Relaxed structures: Ca3CePd4

In Ca3CePd4, a fraction x of the Ce atoms was replaced by Y. Every composition used one cell of 16 atoms with 2 of these sites, and the atoms and the lattice relaxed.

Ca3CePd4 (P4/mmm), spin-polarized, relaxed in r2SCAN (VASP):
{"group": "P4/mmm", "cell": {"a": 3.527, "c": 14.176}, "sites": [["Ca", "1a", 0, 0, 0], ["Ca", "2g", 0, 0, 0.2453], ["Ce", "1b", 0, 0, 0.5], ["Pd", "2h", 0.5, 0.5, 0.1227], ["Pd", "2h", 0.5, 0.5, 0.3824]]}

Ca3YPd4 (P4/mmm), relaxed in PBEsol (our DFT code):
{"group": "P4/mmm", "cell": {"a": 3.473, "c": 13.888}, "sites": [["Ca", "1a", 0, 0, 0], ["Ca", "2g", 0, 0, 0.2484], ["Pd", "2h", 0.5, 0.5, 0.1247], ["Pd", "2h", 0.5, 0.5, 0.3848], ["Y", "1b", 0, 0, 0.5]]}

Ca3YPd4 (P4/mmm), relaxed in r2SCAN (our DFT code):
{"group": "P4/mmm", "cell": {"a": 3.509, "c": 14.031}, "sites": [["Ca", "1a", 0, 0, 0], ["Ca", "2g", 0, 0, 0.2483], ["Pd", "2h", 0.5, 0.5, 0.1247], ["Pd", "2h", 0.5, 0.5, 0.3846], ["Y", "1b", 0, 0, 0.5]]}
